Relaxed structures: TeO2

In TeO2, one Te atom in 8 was replaced by Ca, Y or Hf. All runs used one cell of 24 atoms, in which the atoms and the lattice relaxed.

Ca substituting for Te in TeO2 (P41212), 1 in 8, relaxed in r2SCAN:
24
Lattice="-4.9919 5.079 -0.2088 -5.0057 -5.0893 0.0496 5.1173 -0.1842 7.1634" pbc="T T T"
O -8.029 -1.343 0.128
Te -4.889 -0.023 0.17
O -3.425 -1.321 0.395
Te -2.481 2.636 1.5
O -4.091 -3.823 1.636
Te -2.754 -2.543 1.729
O -0.948 -0.666 1.931
O -4.526 0.767 1.943
O -6.078 -1.214 2.11
O -3.617 3.378 2.831
O -3.662 -1.577 3.205
Te 0.033 -0.146 3.397
Te -5.074 -0.294 3.549
O -1.511 1.326 3.721
O -1.537 -4.1 3.998
O -0.735 -1.33 4.805
O -3.974 0.537 4.816
O -0.815 3.708 4.945
Te -2.38 2.296 5.055
Te -2.05 -2.699 5.379
O 1.35 0.904 6.421
O -1.693 1.542 6.636
O -0.926 -3.264 6.728
Ca -4.825 -0.217 6.92

Ca substituting for Te in TeO2 (P41212), 1 in 8, relaxed in PBEsol:
24
Lattice="-4.9064 5.0502 -0.1473 -4.9018 -5.0427 0.031 4.9915 -0.138 7.0653" pbc="T T T"
O -7.955 -1.428 0.134
Te -4.871 -0.035 0.085
O -3.344 -1.322 0.351
Te -2.421 2.53 1.571
O -4.001 -3.812 1.661
Te -2.645 -2.498 1.731
O -0.96 -0.666 1.937
O -4.424 0.847 1.855
O -5.962 -1.148 2.034
O -3.527 3.339 2.929
O -3.559 -1.502 3.208
Te 0.056 -0.093 3.388
Te -4.989 -0.203 3.503
O -1.465 1.424 3.665
O -1.531 -3.967 3.879
O -3.874 0.638 4.807
O -0.743 -1.219 4.867
O -0.82 3.775 4.937
Te -2.405 2.324 5.044
Te -2.136 -2.628 5.376
O 1.283 0.851 6.124
O -1.629 1.532 6.612
O -0.964 -3.218 6.704
Ca -4.785 -0.162 6.886

Y substituting for Te in TeO2 (P41212), 1 in 8, relaxed in r2SCAN (doubtful):
{"group": "C2", "cell": {"a": 16.208, "b": 6.989, "c": 6.993, "beta": 114.22}, "sites": [["O", "4c", 0.0262, 0.4451, 0.8264], ["O", "4c", 0.0342, 0.959, 0.3395], ["O", "4c", 0.0968, 0.3048, 0.5493], ["O", "4c", 0.1041, 0.7881, 0.0403], ["O", "4c", 0.1416, 0.1714, 0.1084], ["O", "4c", 0.161, 0.7089, 0.6186], ["O", "4c", 0.2233, 0.5155, 0.0037], ["O", "4c", 0.2235, 0.061, 0.5352], ["Te", "2b", 0, 0.4737, 0.5], ["Te", "4c", 0.1238, 0.5239, 0.0819], ["Te", "4c", 0.1244, 0.0015, 0.6045], ["Te", "4c", 0.2453, 0.0259, 0.2584], ["Y", "2a", 0, 0.0163, 0]]}

Y substituting for Te in TeO2 (P41212), 1 in 8, relaxed in PBEsol:
{"group": "C2", "cell": {"a": 15.919, "b": 6.974, "c": 6.976, "beta": 115.04}, "sites": [["O", "4c", 0.0229, 0.4601, 0.8284], ["O", "4c", 0.027, 0.9622, 0.3363], ["O", "4c", 0.0995, 0.3065, 0.5594], ["O", "4c", 0.1112, 0.793, 0.0654], ["O", "4c", 0.14, 0.174, 0.1043], ["O", "4c", 0.1554, 0.7031, 0.6189], ["O", "4c", 0.2239, 0.0504, 0.5324], ["O", "4c", 0.2271, 0.5143, 0.0159], ["Te", "2b", 0, 0.4832, 0.5], ["Te", "4c", 0.1229, 0.9984, 0.6087], ["Te", "4c", 0.1252, 0.5207, 0.0977], ["Te", "4c", 0.2456, 0.0179, 0.2521], ["Y", "2a", 0, 0.0155, 0]]}

Hf substituting for Te in TeO2 (P41212), 1 in 8, relaxed in r2SCAN:
{"group": "C2", "cell": {"a": 16.082, "b": 7.061, "c": 6.926, "beta": 115.18}, "sites": [["Hf", "2a", 0, 0.0199, 0], ["O", "4c", 0.0248, 0.5519, 0.2248], ["O", "4c", 0.033, 0.0298, 0.7409], ["O", "4c", 0.0952, 0.2255, 0.1417], ["O", "4c", 0.0977, 0.6907, 0.6397], ["O", "4c", 0.127, 0.8552, 0.1724], ["O", "4c", 0.1696, 0.2808, 0.7117], ["O", "4c", 0.2214, 0.923, 0.9136], ["O", "4c", 0.2239, 0.47, 0.4308], ["Te", "2b", 0, 0.5227, 0.5], ["Te", "4c", 0.1236, 0.4873, 0.1549], ["Te", "4c", 0.1262, 0.9885, 0.6479], ["Te", "4c", 0.2424, 0.9759, 0.2331]]}

Hf substituting for Te in TeO2 (P41212), 1 in 8, relaxed in PBEsol:
{"group": "C2", "cell": {"a": 15.868, "b": 6.989, "c": 6.883, "beta": 115.43}, "sites": [["Hf", "2a", 0, 0.0162, 0], ["O", "4c", 0.0213, 0.5445, 0.2165], ["O", "4c", 0.029, 0.0263, 0.7332], ["O", "4c", 0.0988, 0.2219, 0.1349], ["O", "4c", 0.1004, 0.6854, 0.6381], ["O", "4c", 0.1269, 0.8496, 0.1731], ["O", "4c", 0.1632, 0.2887, 0.7021], ["O", "4c", 0.2236, 0.9282, 0.9151], ["O", "4c", 0.2263, 0.4746, 0.4278], ["Te", "2b", 0, 0.5123, 0.5], ["Te", "4c", 0.1235, 0.4918, 0.1431], ["Te", "4c", 0.1257, 0.9905, 0.641], ["Te", "4c", 0.2437, 0.9842, 0.2383]]}
